Computed properties of MgZn5S3Te3 (P31m)

This crystal was modelled from Mg2STe (P3m1; itself made from MgTe by substitution) by replacing 83.3% of the Mg by Zn in an ordered pattern.

How was it computed?
Structure relaxed by r2SCAN in a DFT program. Also run on that structure: r2SCAN+rVV10+SOC. Relaxed separately: PBEsol and the machine-learned potential PET-OMAD-S.

Computing times, on virtual CPUs of a shared Intel Xeon (Granite Rapids) server
Method | k-points | One run
r2SCAN | 4×4×4 | 2.4 min on 1 CPU
PBEsol | 4×4×4 | 93 s on 1 CPU
r2SCAN+rVV10+SOC | 4×4×4 | 5.7 min on 2 CPUs
PET-OMAD-S | n/a | under 1 s on 1 CPU
One run is the wall time to compute the 12-atom cell from scratch, at fixed geometry with those k-points, plus any analysis of its bands, orbitals and charges, which differs between methods.

The formation energy's elemental references include the S8 molecule.

Where are the atoms?
Trigonal, P31m (No. 157), with a = 7.101 Å, c = 6.765 Å
Zn 3c (0, 0.6625, 0.027), 2b (1/3, 2/3, 0.476)
Mg 1a (0, 0, 0.466)
S 2b (1/3, 2/3, 0.130), 1a (0, 0, 0.110)
Te 3c (0, 0.6574, 0.637)

Mg has 1 S at 2.41 and 3 Te at 2.69 Å.

What does the calculation predict?
Property | Method and value
Band gap (eV) | r2SCAN gives 0.72, PBEsol gives 0.18, r2SCAN+rVV10+SOC gives 0.41
Formation energy (eV/atom) | r2SCAN gives −0.758, PBEsol gives −0.587, PET-OMAD-S gives −0.591
Volume per atom (Å³) | r2SCAN gives 24.62, PBEsol gives 24.09, PET-OMAD-S gives 24.14
Bulk modulus (GPa) | PBEsol gives 56, PET-OMAD-S gives 54
Harmonic-mean electron mass (m_e) | r2SCAN gives 0.176
Harmonic-mean hole mass (m_e) | r2SCAN gives 0.35
Shear modulus (GPa) | PBEsol gives 23, PET-OMAD-S gives 22

In r2SCAN the gap is direct in this ordered cell; the valence edge is mainly Te p; the conduction edge is mainly Zn s and S s.

What is known of its stability?
At 0 K, r2SCAN finds no imaginary vibration at the zone centre. Its r2SCAN energy of mixing from Mg2STe and Zn2STe in the P3m1 structure is +37 meV/atom.